Relaxed structures: WIr2Co

In WIr2Co, a fraction x of the Ir atoms was replaced by Ni. Every composition used one cell of 8 atoms with 4 of these sites, and the atoms and the lattice relaxed.

WIr2Co (Ama2), spin-polarized, relaxed in PBEsol:
{"group": "Ama2", "cell": {"a": 4.292, "b": 9.319, "c": 5.362}, "sites": [["Co", "4b", 0.25, 0.4197, 0.2616], ["Ir", "4b", 0.25, 0.1638, 0.5161], ["Ir", "4b", 0.25, 0.4182, 0.7597], ["W", "4b", 0.25, 0.164, 0.9995]]}

W2NiIr3Co2 (Pm), relaxed in r2SCAN (doubtful: the cells may be in different spin or electronic states, so their differences needn't come from the stated change):
{"group": "Pm", "cell": {"a": 5.29, "b": 4.263, "c": 5.316, "beta": 119.07}, "sites": [["Co", "1a", 0.1566, 0, 0.8358], ["Co", "1b", 0.8351, 0.5, 0.6753], ["Ir", "1a", 0.17, 0, 0.3469], ["Ir", "1b", 0.3264, 0.5, 0.6786], ["Ir", "1b", 0.8282, 0.5, 0.1823], ["Ni", "1a", 0.6691, 0, 0.3512], ["W", "1a", 0.681, 0, 0.838], ["W", "1b", 0.3337, 0.5, 0.166]]}

W2NiIr3Co2 (Pm), relaxed in HSE06 (doubtful: the cells may be in different spin or electronic states, so their differences needn't come from the stated change):
{"group": "Pm", "cell": {"a": 5.247, "b": 4.275, "c": 5.274, "beta": 118.9}, "sites": [["Co", "1a", 0.1553, 0, 0.8314], ["Co", "1b", 0.8361, 0.5, 0.6816], ["Ir", "1a", 0.1695, 0, 0.3484], ["Ir", "1b", 0.3279, 0.5, 0.6793], ["Ir", "1b", 0.8282, 0.5, 0.1825], ["Ni", "1a", 0.665, 0, 0.3448], ["W", "1a", 0.6848, 0, 0.8386], ["W", "1b", 0.3331, 0.5, 0.1675]]}

WNiIrCo (Ama2), spin-polarized, relaxed in r2SCAN (doubtful):
{"group": "Ama2", "cell": {"a": 4.27, "b": 9.155, "c": 5.225}, "sites": [["Co", "4b", 0.25, 0.4223, 0.2561], ["Ir", "4b", 0.25, 0.4099, 0.7641], ["Ni", "4b", 0.25, 0.1648, 0.5137], ["W", "4b", 0.25, 0.1669, 0.0031]]}

WNiIrCo (Ama2), spin-polarized, relaxed in HSE06 (doubtful):
{"group": "Ama2", "cell": {"a": 4.306, "b": 9.162, "c": 5.217}, "sites": [["Co", "4b", 0.25, 0.4213, 0.257], ["Ir", "4b", 0.25, 0.4085, 0.7615], ["Ni", "4b", 0.25, 0.1654, 0.5107], ["W", "4b", 0.25, 0.168, 0.0077]]}

W2Ni3IrCo2 (Pm), relaxed in r2SCAN (doubtful: the cells may be in different spin or electronic states, so their differences needn't come from the stated change):
{"group": "Pm", "cell": {"a": 5.133, "b": 4.179, "c": 5.159, "beta": 119.44}, "sites": [["Co", "1a", 0.1577, 0, 0.3259], ["Co", "1b", 0.334, 0.5, 0.1634], ["Ir", "1b", 0.8174, 0.5, 0.6507], ["Ni", "1a", 0.6425, 0, 0.8233], ["Ni", "1a", 0.6449, 0, 0.3134], ["Ni", "1b", 0.3291, 0.5, 0.6559], ["W", "1a", 0.161, 0, 0.8341], ["W", "1b", 0.8395, 0.5, 0.1591]]}

W2Ni3IrCo2 (Pm), relaxed in HSE06 (doubtful: the cells may be in different spin or electronic states, so their differences needn't come from the stated change):
{"group": "Pm", "cell": {"a": 5.108, "b": 4.173, "c": 5.124, "beta": 119.28}, "sites": [["Co", "1a", 0.1547, 0, 0.3236], ["Co", "1b", 0.3375, 0.5, 0.1628], ["Ir", "1b", 0.8193, 0.5, 0.6512], ["Ni", "1a", 0.6401, 0, 0.8232], ["Ni", "1a", 0.6416, 0, 0.3117], ["Ni", "1b", 0.3305, 0.5, 0.6576], ["W", "1a", 0.1579, 0, 0.8351], ["W", "1b", 0.8445, 0.5, 0.1607]]}

WNi2Co (Ama2), relaxed in r2SCAN (doubtful: the cells may be in different spin or electronic states, so their differences needn't come from the stated change):
{"group": "Ama2", "cell": {"a": 4.171, "b": 8.679, "c": 5.067}, "sites": [["Co", "4b", 0.25, 0.0859, 0.2418], ["Ni", "4b", 0.25, 0.0843, 0.736], ["Ni", "4b", 0.25, 0.3371, 0.9915], ["W", "4b", 0.25, 0.3374, 0.4936]]}

WNi2Co (Ama2), relaxed in HSE06 (doubtful: the cells may be in different spin or electronic states, so their differences needn't come from the stated change):
{"group": "Ama2", "cell": {"a": 4.176, "b": 8.625, "c": 5.037}, "sites": [["Co", "4b", 0.25, 0.087, 0.2403], ["Ni", "4b", 0.25, 0.085, 0.7365], ["Ni", "4b", 0.25, 0.3368, 0.9919], ["W", "4b", 0.25, 0.3383, 0.4942]]}
